Relaxed structures: GaAlNP

In GaAlNP, one Ga atom in 9 was replaced by Sn or Pb. All runs used one cell of 36 atoms, in which the atoms and the lattice relaxed.

Sn substituting for Ga in GaAlNP (P3m1), 1 in 9, relaxed in PBEsol (VASP):
{"group": "R3m", "cell": {"a": 10.426, "c": 17.574}, "sites": [["Al", "9b", 0.2208, 0.4416, 0.2661], ["Al", "9b", 0.2222, 0.4444, 0.9274], ["Al", "9b", 0.2222, 0.1111, 0.9315], ["Ga", "3a", 0, 0, 0.1245], ["Ga", "3a", 0, 0, 0.7931], ["Ga", "18c", 0.0008, 0.3318, 0.7929], ["N", "3a", 0, 0, 0.2379], ["N", "3a", 0, 0, 0.5755], ["N", "3a", 0, 0, 0.906], ["N", "18c", 0.0008, 0.3338, 0.2385], ["P", "9b", 0.2137, 0.4273, 0.0625], ["P", "9b", 0.2219, 0.4438, 0.7346], ["P", "9b", 0.2222, 0.4444, 0.4018], ["Sn", "3a", 0, 0, 0.453]]}

Pb substituting for Ga in GaAlNP (P3m1), 1 in 9, relaxed in PBEsol (VASP):
{"group": "R3m", "cell": {"a": 10.422, "c": 17.664}, "sites": [["Al", "9b", 0.2216, 0.4432, 0.2652], ["Al", "9b", 0.2218, 0.1109, 0.2681], ["Al", "9b", 0.222, 0.444, 0.5921], ["Ga", "3a", 0, 0, 0.4608], ["Ga", "3a", 0, 0, 0.7894], ["Ga", "18c", 0.0005, 0.3344, 0.7931], ["N", "3a", 0, 0, 0.2511], ["N", "3a", 0, 0, 0.5733], ["N", "3a", 0, 0, 0.9025], ["N", "18c", 0.0029, 0.3352, 0.9047], ["P", "9b", 0.2102, 0.4203, 0.7248], ["P", "9b", 0.2209, 0.4417, 0.4021], ["P", "9b", 0.222, 0.4439, 0.0702], ["Pb", "3a", 0, 0, 0.1185]]}
